Relaxed structures: BeTe

Biaxial strain was applied to BeTe in the (001) plane. Positive strain is tensile. The atoms and the rest of the lattice relaxed, so that the only stress is the imposed one.

BeTe (F-43m), +0.75% biaxial strain in the (001) plane, relaxed in PBEsol (VASP):
{"group": "I-4m2", "cell": {"a": 3.998, "c": 5.578}, "sites": [["Be", "2a", 0, 0, 0], ["Te", "2d", 0, 0.5, 0.75]]}

BeTe (F-43m), +1.5% biaxial strain in the (001) plane, relaxed in PBEsol (VASP):
{"group": "I-4m2", "cell": {"a": 4.028, "c": 5.543}, "sites": [["Be", "2a", 0, 0, 0], ["Te", "2d", 0, 0.5, 0.75]]}

BeTe (F-43m), +2.25% biaxial strain in the (001) plane, relaxed in PBEsol (VASP):
{"group": "I-4m2", "cell": {"a": 4.058, "c": 5.507}, "sites": [["Be", "2a", 0, 0, 0], ["Te", "2c", 0, 0.5, 0.25]]}

BeTe (F-43m), +2.25% biaxial strain in the (001) plane, other dimensions held, relaxed in PBEsol (VASP):
{"group": "I-4m2", "cell": {"a": 4.058, "c": 5.612}, "sites": [["Be", "2a", 0, 0, 0], ["Te", "2c", 0, 0.5, 0.25]]}
